Relaxed structures from a DFT study of interstitial F in InSb (F-43m)

They can include metastable forms and reference structures, such as a clean host or a free molecule. Learned potentials proposed many of the starting structures, and made any amorphous part.

A periodic cell (FIn64Sb64, charge +1), relaxed in r2SCAN+rVV10:
129
Lattice="-13.0415 0 13.0415 0 13.0415 13.0415 -13.0415 13.0415 0" pbc="T T T"
In -9.793 9.78 0.015
In -6.513 3.305 3.255
In -6.529 9.781 3.263
In -16.29 13.038 3.27
In -9.79 13.037 3.262
Sb -4.88 4.898 4.908
Sb -8.155 8.146 4.892
Sb -11.419 11.408 4.893
Sb -14.667 14.682 4.889
In -6.537 6.511 6.522
In -16.281 9.756 6.535
In -9.794 9.766 6.513
In -3.269 9.764 6.504
In -13.044 13.041 6.516
In -6.541 13.043 6.525
In -16.292 16.301 6.529
In -19.539 12.995 6.57
Sb -8.145 4.823 8.111
Sb -11.421 8.131 8.139
Sb -4.889 8.135 8.14
Sb -8.168 11.402 8.143
Sb -11.419 14.69 8.136
Sb -14.661 11.406 8.15
Sb -17.911 14.661 8.157
Sb -14.664 17.939 8.152
In -9.831 6.406 9.694
In -6.539 9.756 9.747
In -9.8 13.038 9.748
In -16.309 6.527 9.784
In -19.554 9.774 9.81
In -13.039 9.766 9.775
In -16.286 13.027 9.791
In -19.562 16.274 9.782
In -13.042 16.303 9.785
In -16.309 19.549 9.782
In -9.799 19.58 9.793
In -13.062 22.818 9.809
In -3.363 13.033 9.864
Sb -8.122 7.986 11.268
Sb -11.44 4.87 11.418
Sb -14.67 8.153 11.412
Sb -17.924 11.413 11.425
Sb -11.395 11.403 11.399
Sb -21.198 14.663 11.416
Sb -14.645 14.652 11.414
Sb -8.219 14.741 11.363
Sb -17.916 17.894 11.405
Sb -11.443 17.958 11.419
Sb -14.704 21.19 11.424
Sb -4.997 11.379 11.491
In -9.761 9.609 12.827
In -9.794 3.247 13.037
In -16.278 3.303 13.035
In -19.558 6.541 13.05
In -13.023 6.548 13.046
In -16.298 9.775 13.045
In -19.568 13.034 13.047
In -6.523 13.253 13.009
In -16.293 16.265 13.041
In -19.555 19.512 13.029
In -13.041 13.001 13.051
In -0.02 13.041 13.057
In -9.79 16.367 13.052
In -13.071 19.574 13.064
In -16.317 22.815 13.067
Sb -7.835 11.09 14.3
Sb -11.48 14.743 14.641
Sb -14.654 4.92 14.676
Sb -17.927 8.159 14.684
Sb -11.373 8.189 14.658
Sb -21.199 11.41 14.677
Sb -14.692 11.42 14.685
Sb -24.461 14.668 14.675
Sb -17.94 14.666 14.677
Sb -4.852 14.722 14.703
Sb -21.2 17.916 14.666
Sb -14.709 17.934 14.671
Sb -8.154 17.962 14.685
Sb -17.916 21.133 14.668
Sb -11.424 21.191 14.683
Sb -14.683 24.444 14.683
F -9.471 11.68 15.408
In -13.039 3.269 16.298
In -16.297 6.529 16.308
In -9.781 6.516 16.279
In -13.033 9.805 16.281
In -16.326 13.044 16.325
In -19.571 16.294 16.305
In -13.104 16.335 16.32
In -16.313 19.528 16.335
In -9.805 19.564 16.321
In -13.052 22.814 16.314
In -19.479 22.752 16.355
In -10.187 13.346 16.669
Sb -14.652 8.161 17.917
Sb -17.95 11.409 17.946
Sb -8.081 14.646 17.94
Sb -21.205 14.671 17.932
Sb -11.412 17.903 17.941
Sb -24.455 17.951 17.923
Sb -21.238 21.224 17.925
Sb -14.671 21.166 17.935
Sb -14.709 14.681 17.958
Sb -17.972 17.932 17.956
Sb -17.905 24.448 17.951
Sb -11.569 11.402 18.098
In -9.78 16.247 19.547
In -22.827 16.317 19.549
In -13.041 6.531 19.56
In -16.342 16.304 19.588
In -13.051 19.529 19.567
In -19.588 19.602 19.554
In -22.827 22.851 19.605
In -13.197 13.058 19.7
Sb -17.969 14.667 21.217
Sb -11.433 14.66 21.205
Sb -14.692 17.923 21.204
Sb -21.221 17.972 21.178
Sb -24.471 21.206 21.205
Sb -17.94 21.199 21.198
Sb -21.196 24.455 21.238
Sb -14.786 11.382 21.29
In -9.81 13.04 22.849
In -13.072 16.284 22.831
In -19.579 16.354 22.799
Sb -14.702 14.654 24.464
Sb -17.943 17.946 24.458
Sb -21.203 21.197 24.467
Sb -24.474 24.448 24.475

A periodic cell (FIn64Sb64, charge +1), relaxed in r2SCAN+rVV10:
129
Lattice="-13.0415 0 13.0415 0 13.0415 13.0415 -13.0415 13.0415 0" pbc="T T T"
In -9.799 9.792 0.008
In -6.507 9.756 3.249
In -3.229 6.506 3.308
In -9.786 13.035 3.267
In -13.033 16.262 3.291
Sb -4.887 4.872 4.897
Sb -8.117 8.118 4.858
Sb -11.416 11.403 4.889
Sb -14.677 14.642 4.91
In -9.702 9.802 6.443
In -9.775 3.255 6.519
In -6.505 6.51 6.522
In -3.271 9.789 6.544
In -19.559 13.043 6.522
In -13.05 13.01 6.539
In -6.536 13.037 6.528
In -16.297 16.287 6.529
In -9.801 16.276 6.533
In -13.037 19.538 6.553
Sb -11.279 8.091 8.024
Sb -8.121 4.861 8.145
Sb -4.89 8.142 8.158
Sb -14.68 11.365 8.168
Sb -8.153 11.404 8.163
Sb -17.914 14.649 8.154
Sb -11.428 14.646 8.165
Sb -14.679 17.916 8.169
In -12.873 9.742 9.606
In -9.735 6.498 9.771
In -6.515 9.776 9.782
In -0.009 9.78 9.791
In -16.273 13.039 9.799
In -9.812 13.006 9.794
In -3.268 13.038 9.787
In -19.539 16.285 9.783
In -13.042 16.291 9.79
In -6.565 16.258 9.769
In -9.805 19.545 9.781
In -16.301 19.56 9.79
Sb -14.32 7.755 11.032
Sb -11.4 4.885 11.386
Sb -8.142 8.146 11.411
Sb -11.444 11.365 11.423
Sb -4.891 11.406 11.414
Sb -18.046 11.511 11.389
Sb -8.18 14.638 11.418
Sb -21.236 14.716 11.397
Sb -14.683 14.685 11.433
Sb -17.935 17.933 11.414
Sb -11.421 17.922 11.422
Sb -14.675 21.191 11.416
F -15.237 9.331 11.956
In -9.763 9.774 13.038
In -13.061 13.04 13.035
In -6.523 13.031 13.038
In -0.006 13.038 13.044
In -9.788 16.289 13.04
In -3.268 16.279 13.038
In -19.561 19.559 13.048
In -13.048 19.561 13.042
In -6.568 19.553 13.013
In -16.304 22.818 13.043
In -9.794 3.271 13.057
In -19.649 13.119 13.066
In -16.32 16.313 13.06
In -12.97 6.432 13.153
In -16.642 10.191 13.392
Sb -14.687 4.845 14.708
Sb -17.932 8.081 14.677
Sb -11.406 8.177 14.7
Sb -21.193 11.401 14.684
Sb -8.153 11.411 14.676
Sb -24.452 14.663 14.671
Sb -17.953 14.687 14.693
Sb -11.41 14.652 14.665
Sb -4.897 14.66 14.672
Sb -21.204 17.943 14.677
Sb -14.672 17.932 14.675
Sb -8.155 17.916 14.671
Sb -17.933 21.192 14.672
Sb -11.412 21.187 14.668
Sb -14.674 24.448 14.67
Sb -14.648 11.511 14.808
In -6.524 9.774 16.3
In -9.779 13.041 16.308
In -19.588 16.314 16.321
In -13.043 16.29 16.287
In -6.518 16.296 16.301
In -22.834 19.551 16.323
In -16.309 19.558 16.297
In -9.782 19.553 16.288
In -13.038 22.819 16.291
In -16.3 26.074 16.298
In -13.046 9.769 16.364
In -16.335 13.122 16.398
Sb -17.948 11.401 17.943
Sb -21.205 14.665 17.94
Sb -8.148 14.672 17.934
Sb -24.463 17.918 17.947
Sb -17.942 17.942 17.937
Sb -11.401 17.905 17.91
Sb -21.209 21.202 17.933
Sb -14.666 21.184 17.915
Sb -17.938 24.453 17.927
Sb -14.67 8.143 17.98
Sb -11.408 11.429 17.954
Sb -14.658 14.716 17.98
In -13.03 19.543 19.519
In -16.298 22.814 19.53
In -13.05 13.048 19.583
In -16.325 16.311 19.573
In -19.601 19.549 19.556
In -22.83 22.824 19.576
Sb -14.675 11.414 21.205
Sb -17.937 14.662 21.193
Sb -11.411 14.683 21.194
Sb -21.215 17.918 21.196
Sb -14.656 17.929 21.177
Sb -24.46 21.195 21.203
Sb -17.974 21.222 21.165
Sb -21.205 24.472 21.192
In -16.443 19.471 22.732
In -9.797 13.048 22.829
In -13.052 16.291 22.825
In -19.609 22.818 22.83
Sb -14.675 14.665 24.453
Sb -17.982 17.886 24.462
Sb -21.231 21.194 24.451
Sb -24.462 24.457 24.454

A periodic cell (FIn27Sb27, charge +1), relaxed in HSE06:
55
Lattice="9.7811 0 -9.7811 0 9.7811 -9.7811 9.7811 9.7811 0" pbc="T T T"
Sb 14.668 14.667 -17.854
Sb 17.837 17.826 -17.885
Sb 11.024 11.105 -17.561
In 19.526 16.248 -16.266
In 13.014 9.676 -16.118
Sb 8.263 11.361 -14.783
Sb 11.364 8.041 -14.578
Sb 14.641 11.402 -14.621
Sb 17.89 14.641 -14.628
Sb 11.443 14.74 -14.592
Sb 14.657 17.946 -14.627
In 6.662 13.039 -13.179
In 6.496 6.517 -13.012
In 16.266 9.743 -13.013
In 9.783 9.762 -13.001
In 13.028 13.037 -12.992
Sb 5.037 11.408 -11.562
Sb 11.335 4.888 -11.415
Sb 14.645 8.109 -11.384
Sb 8.112 8.165 -11.394
Sb 11.399 11.4 -11.386
Sb 17.873 11.401 -11.387
Sb 8.158 14.658 -11.418
Sb 14.637 14.694 -11.375
Sb 11.398 17.981 -11.349
In 9.763 6.57 -9.765
In 19.377 9.672 -9.768
In 6.506 9.814 -9.752
In 13.032 9.769 -9.768
In 9.776 13.042 -9.769
In 16.256 13.038 -9.764
In 6.487 16.238 -9.779
In 3.22 6.528 -9.739
F 2.658 11.609 -9.195
Sb 8.074 4.963 -8.184
Sb 4.822 8.211 -8.144
Sb 11.394 8.166 -8.13
Sb 8.15 11.414 -8.134
Sb 14.648 11.402 -8.137
Sb 11.39 14.659 -8.126
In 3.254 3.261 -6.509
In 9.753 3.512 -6.493
In 6.459 6.586 -6.52
In 13.028 6.57 -6.494
In 9.755 9.778 -6.496
In 16.261 9.763 -6.517
In 6.513 12.995 -6.486
Sb 4.905 4.879 -4.9
Sb 8.127 8.151 -4.871
Sb 11.394 11.411 -4.892
In 9.748 12.988 -3.252
In 3.225 0.029 -3.241
In 3.266 6.458 -3.23
In 9.772 6.577 -3.204
In 3.615 3.546 -0.358

A periodic cell (FIn27Sb27, charge -1), relaxed in HSE06:
55
Lattice="9.7811 0 -9.7811 0 9.7811 -9.7811 9.7811 9.7811 0" pbc="T T T"
Sb 11.4 11.428 -17.919
Sb 14.689 14.658 -17.943
Sb 17.918 17.944 -17.914
In 9.78 6.54 -16.272
In 13.027 9.796 -16.274
In 13.215 16.147 -16.072
Sb 14.685 11.412 -14.683
Sb 17.946 14.66 -14.683
Sb 14.657 18.088 -14.656
Sb 11.392 8.178 -14.641
Sb 8.163 11.419 -14.639
Sb 11.29 14.694 -14.646
F 14.568 14.807 -14.558
In 13.172 13.233 -13.167
In 16.068 16.142 -13.211
In 9.78 3.291 -13.02
In 13.031 6.532 -13.026
In 16.277 9.796 -13.023
In 9.759 9.778 -12.944
Sb 8.046 8.055 -11.507
Sb 11.475 11.471 -11.477
Sb 11.386 4.928 -11.382
Sb 14.643 8.178 -11.389
Sb 4.891 11.433 -11.373
Sb 17.922 11.428 -11.399
Sb 8.134 14.677 -11.373
Sb 11.402 17.948 -11.401
Sb 14.648 14.689 -11.28
In 9.77 0.01 -9.766
In 13.024 3.29 -9.775
In 16.277 6.542 -9.773
In 9.765 6.636 -9.765
In 6.555 9.743 -9.811
In 12.947 9.78 -9.759
In 9.804 12.997 -9.806
In 6.528 3.264 -9.735
In 3.224 6.556 -9.712
Sb 8.167 11.381 -8.168
Sb 14.641 11.414 -8.16
Sb 8.151 4.926 -8.147
Sb 11.503 8.059 -8.052
Sb 4.885 8.182 -8.126
Sb 11.372 14.674 -8.136
In 9.81 9.741 -6.554
In 6.532 0.069 -6.526
In 3.247 3.269 -6.515
In 9.744 3.268 -6.521
In 6.505 6.523 -6.503
In 6.532 13.039 -6.525
Sb 4.873 4.893 -4.876
Sb 8.126 8.181 -4.884
Sb 11.37 11.431 -4.893
In 3.226 0.08 -3.226
In 6.516 3.272 -3.247
In 9.716 6.557 -3.222

A periodic cell (FIn27Sb27, net moment 1 μB), relaxed in HSE06:
55
Lattice="9.7811 0 -9.7811 0 9.7811 -9.7811 9.7811 9.7811 0" pbc="T T T"
Sb 11.399 11.424 -17.919
Sb 14.691 14.652 -17.945
Sb 17.918 17.941 -17.913
In 9.779 6.547 -16.276
In 13.025 9.803 -16.276
In 13.22 16.153 -16.071
Sb 14.683 11.401 -14.68
Sb 17.949 14.655 -14.685
Sb 14.656 18.089 -14.655
Sb 11.393 8.171 -14.642
Sb 8.161 11.413 -14.637
Sb 11.29 14.683 -14.648
F 14.568 14.814 -14.557
In 13.175 13.238 -13.168
In 16.066 16.149 -13.217
In 9.78 3.295 -13.02
In 13.032 6.537 -13.026
In 16.28 9.802 -13.02
In 9.758 9.782 -12.946
Sb 8.044 8.044 -11.509
Sb 11.47 11.462 -11.472
Sb 11.386 4.921 -11.383
Sb 14.646 8.17 -11.388
Sb 4.889 11.427 -11.373
Sb 17.922 11.424 -11.398
Sb 8.135 14.671 -11.376
Sb 11.4 17.94 -11.399
Sb 14.649 14.682 -11.281
In 9.771 0.015 -9.767
In 13.023 3.295 -9.774
In 16.282 6.548 -9.772
In 9.764 6.64 -9.768
In 6.557 9.75 -9.815
In 12.947 9.783 -9.758
In 9.801 13.01 -9.802
In 6.528 3.269 -9.733
In 3.226 6.56 -9.715
Sb 8.166 11.375 -8.166
Sb 14.639 11.409 -8.161
Sb 8.149 4.921 -8.146
Sb 11.503 8.047 -8.051
Sb 4.884 8.178 -8.128
Sb 11.375 14.669 -8.135
In 9.813 9.747 -6.556
In 6.532 0.078 -6.528
In 3.248 3.274 -6.513
In 9.74 3.271 -6.523
In 6.504 6.533 -6.503
In 6.529 13.047 -6.521
Sb 4.874 4.889 -4.877
Sb 8.128 8.176 -4.883
Sb 11.371 11.424 -4.891
In 3.222 0.084 -3.221
In 6.513 3.277 -3.247
In 9.72 6.56 -3.226

A periodic cell (FIn27Sb27, charge +1), relaxed in DD-RSH-CAM:
55
Lattice="9.7811 0 -9.7811 0 9.7811 -9.7811 9.7811 9.7811 0" pbc="T T T"
Sb 17.831 17.819 -17.889
Sb 14.654 14.653 -17.845
Sb 11.036 11.126 -17.573
In 19.526 16.252 -16.267
In 13.008 9.682 -16.116
Sb 8.292 11.36 -14.812
Sb 11.367 8.032 -14.57
Sb 14.644 11.4 -14.619
Sb 17.892 14.643 -14.629
Sb 11.45 14.75 -14.579
Sb 14.663 17.951 -14.624
In 6.682 13.03 -13.197
In 6.498 6.515 -13.013
In 16.265 9.736 -13.013
In 9.783 9.762 -13.004
In 13.029 13.032 -12.99
Sb 5.046 11.405 -11.571
Sb 11.325 4.872 -11.402
Sb 14.643 8.105 -11.381
Sb 8.109 8.169 -11.397
Sb 11.398 11.399 -11.386
Sb 17.871 11.398 -11.392
Sb 8.152 14.656 -11.42
Sb 14.636 14.694 -11.374
Sb 11.399 17.987 -11.342
In 9.76 6.574 -9.766
In 19.377 9.68 -9.764
In 6.505 9.815 -9.751
In 13.033 9.77 -9.77
In 9.776 13.045 -9.773
In 16.255 13.034 -9.766
In 6.475 16.224 -9.776
In 3.219 6.526 -9.738
F 2.642 11.629 -9.177
Sb 8.06 4.974 -8.19
Sb 4.814 8.219 -8.146
Sb 11.395 8.167 -8.131
Sb 8.153 11.415 -8.136
Sb 14.648 11.4 -8.137
Sb 11.389 14.659 -8.125
In 3.258 3.265 -6.51
In 9.772 3.543 -6.511
In 6.449 6.592 -6.519
In 13.031 6.576 -6.491
In 9.754 9.777 -6.497
In 16.265 9.764 -6.518
In 6.517 12.992 -6.484
Sb 4.909 4.875 -4.894
Sb 8.128 8.148 -4.873
Sb 11.396 11.411 -4.896
In 9.746 12.984 -3.255
In 3.224 0.03 -3.24
In 3.264 6.443 -3.217
In 9.77 6.583 -3.196
In 3.601 3.516 -0.344

A periodic cell (FIn27Sb27, charge -1), relaxed in DD-RSH-CAM:
55
Lattice="9.7811 0 -9.7811 0 9.7811 -9.7811 9.7811 9.7811 0" pbc="T T T"
Sb 11.403 11.428 -17.919
Sb 14.687 14.657 -17.941
Sb 17.922 17.938 -17.916
In 9.783 6.539 -16.267
In 13.026 9.792 -16.271
In 13.221 16.142 -16.066
Sb 14.682 11.414 -14.682
Sb 17.945 14.66 -14.682
Sb 14.66 18.098 -14.658
Sb 11.386 8.184 -14.632
Sb 8.172 11.413 -14.632
Sb 11.282 14.696 -14.646
F 14.571 14.8 -14.56
In 13.177 13.241 -13.17
In 16.061 16.137 -13.215
In 9.783 3.292 -13.016
In 13.031 6.533 -13.025
In 16.273 9.795 -13.023
In 6.519 13.05 -13.029
In 9.759 9.775 -12.925
Sb 8.029 8.038 -11.524
Sb 11.491 11.485 -11.493
Sb 11.379 4.94 -11.376
Sb 14.634 8.187 -11.383
Sb 4.897 11.432 -11.37
Sb 17.923 11.426 -11.4
Sb 8.134 14.674 -11.367
Sb 11.403 17.947 -11.402
Sb 14.648 14.693 -11.271
In 9.772 0.009 -9.766
In 13.021 3.291 -9.779
In 16.271 6.542 -9.775
In 9.764 6.657 -9.765
In 6.565 9.736 -9.816
In 12.928 9.78 -9.758
In 9.81 12.987 -9.812
In 6.532 3.261 -9.733
In 3.222 6.559 -9.703
Sb 8.159 4.934 -8.156
Sb 8.166 11.382 -8.167
Sb 14.636 11.408 -8.169
Sb 4.892 8.187 -8.125
Sb 11.366 14.671 -8.136
Sb 11.52 8.043 -8.035
In 9.816 9.734 -6.563
In 6.541 0.072 -6.533
In 9.741 3.265 -6.525
In 6.505 6.517 -6.505
In 6.53 13.038 -6.522
In 13.029 13.046 -6.52
Sb 4.871 4.89 -4.876
Sb 8.123 8.187 -4.89
Sb 11.365 11.433 -4.899
In 3.224 0.087 -3.227
In 9.708 6.561 -3.219

A periodic cell (FIn27Sb27, net moment 1 μB), relaxed in DD-RSH-CAM:
55
Lattice="9.7811 0 -9.7811 0 9.7811 -9.7811 9.7811 9.7811 0" pbc="T T T"
Sb 11.401 11.423 -17.919
Sb 14.688 14.655 -17.945
Sb 17.92 17.938 -17.914
In 9.783 6.548 -16.271
In 13.025 9.8 -16.272
In 16.308 13.05 -16.301
In 13.224 16.15 -16.063
Sb 14.684 11.404 -14.68
Sb 17.949 14.656 -14.683
Sb 14.659 18.098 -14.658
Sb 11.388 8.178 -14.633
Sb 8.171 11.407 -14.63
Sb 11.284 14.685 -14.649
F 14.569 14.808 -14.559
In 13.179 13.244 -13.172
In 16.059 16.146 -13.222
In 9.784 3.296 -13.018
In 13.032 6.538 -13.025
In 16.276 9.799 -13.018
In 9.757 9.778 -12.926
Sb 8.027 8.027 -11.524
Sb 11.486 11.475 -11.488
Sb 11.379 4.932 -11.377
Sb 14.635 8.178 -11.381
Sb 4.894 11.427 -11.368
Sb 17.923 11.423 -11.4
Sb 8.135 14.667 -11.369
Sb 11.403 17.935 -11.402
Sb 14.65 14.685 -11.275
In 9.773 0.012 -9.769
In 13.02 3.298 -9.777
In 16.278 6.55 -9.774
In 9.766 6.661 -9.768
In 6.567 9.746 -9.818
In 12.927 9.78 -9.757
In 9.805 12.997 -9.807
In 6.532 3.267 -9.73
In 3.225 6.561 -9.705
Sb 8.157 4.932 -8.155
Sb 8.163 11.378 -8.162
Sb 14.632 11.403 -8.171
Sb 4.891 8.184 -8.127
Sb 11.368 14.664 -8.136
Sb 11.52 8.028 -8.034
In 9.818 9.74 -6.567
In 6.537 0.085 -6.533
In 3.248 3.27 -6.517
In 9.735 3.269 -6.527
In 6.506 6.53 -6.504
Sb 4.873 4.887 -4.876
Sb 8.127 8.183 -4.889
Sb 11.366 11.424 -4.897
In 3.22 0.089 -3.22
In 6.517 3.274 -3.248
In 9.711 6.561 -3.225
